Relaxed structures: Hf2MnCo3

In Hf2MnCo3, every Mn atom was replaced by Fe, Cu or Re. Each began in the structure of Hf2MnCo3, and the atoms and the lattice relaxed within its symmetry.

Hf2MnCo3 (P63/mmc), spin-polarized, not the ground state, relaxed in LDA (our DFT code) (doubtful):
{"group": "P6_3/mmc", "cell": {"a": 4.779, "c": 7.688}, "sites": [["Co", "6h", 0.1678, 0.3356, 0.75], ["Hf", "4f", "1/3", "2/3", 0.0625], ["Mn", "2a", 0, 0, 0]]}

Hf2FeCo3 (P63/mmc), spin-polarized, relaxed in PBEsol (VASP):
{"group": "P6_3/mmc", "cell": {"a": 4.824, "c": 7.746}, "sites": [["Co", "6h", 0.1673, 0.3347, 0.75], ["Fe", "2a", 0, 0, 0], ["Hf", "4f", "1/3", "2/3", 0.0626]]}

Hf2FeCo3 (P63/mmc), spin-polarized, relaxed in LDA (our DFT code) (doubtful):
{"group": "P6_3/mmc", "cell": {"a": 4.752, "c": 7.716}, "sites": [["Co", "6h", 0.1679, 0.3358, 0.75], ["Fe", "2a", 0, 0, 0], ["Hf", "4f", "1/3", "2/3", 0.064]]}

Hf2CuCo3 (P63/mmc), spin-polarized, relaxed in PBEsol (VASP):
{"group": "P6_3/mmc", "cell": {"a": 4.869, "c": 7.715}, "sites": [["Co", "6h", 0.1704, 0.3409, 0.75], ["Cu", "2a", 0, 0, 0], ["Hf", "4f", "1/3", "2/3", 0.0631]]}

Hf2CuCo3 (P63/mmc), spin-polarized, relaxed in LDA (our DFT code) (doubtful):
{"group": "P6_3/mmc", "cell": {"a": 4.825, "c": 7.63}, "sites": [["Co", "6h", 0.17, 0.3401, 0.75], ["Cu", "2a", 0, 0, 0], ["Hf", "4f", "1/3", "2/3", 0.0628]]}

Hf2ReCo3 (P63/mmc), relaxed in PBEsol (VASP):
{"group": "P6_3/mmc", "cell": {"a": 4.898, "c": 7.999}, "sites": [["Co", "6h", 0.1711, 0.3422, 0.75], ["Hf", "4f", "1/3", "2/3", 0.0647], ["Re", "2a", 0, 0, 0]]}

Hf2ReCo3 (P63/mmc), relaxed in LDA (our DFT code):
{"group": "P6_3/mmc", "cell": {"a": 4.86, "c": 7.937}, "sites": [["Co", "6h", 0.1714, 0.3427, 0.75], ["Hf", "4f", "1/3", "2/3", 0.0651], ["Re", "2a", 0, 0, 0]]}
